Relaxed structures: Co4NiCu3

Hydrostatic pressure was applied to Co4NiCu3. The atoms and the lattice relaxed at each pressure.

Co4NiCu3 (R-3m), at 2.5 GPa, spin-polarized, relaxed in PBEsol (GPAW):
{"group": "R-3m", "cell": {"a": 4.945, "c": 12.118}, "sites": [["Co", "3b", 0, 0, 0.5], ["Co", "9e", 0, 0.5, 0], ["Cu", "9d", 0, 0.5, 0.5], ["Ni", "3a", 0, 0, 0]]}

Co4NiCu3 (R-3m), at 5 GPa, spin-polarized, relaxed in PBEsol (GPAW):
{"group": "R-3m", "cell": {"a": 4.926, "c": 12.074}, "sites": [["Co", "3b", 0, 0, 0.5], ["Co", "9e", 0, 0.5, 0], ["Cu", "9d", 0, 0.5, 0.5], ["Ni", "3a", 0, 0, 0]]}

Co4NiCu3 (R-3m), at 7.5 GPa, spin-polarized, relaxed in PBEsol (GPAW):
{"group": "R-3m", "cell": {"a": 4.908, "c": 12.031}, "sites": [["Co", "3b", 0, 0, 0.5], ["Co", "9e", 0, 0.5, 0], ["Cu", "9d", 0, 0.5, 0.5], ["Ni", "3a", 0, 0, 0]]}
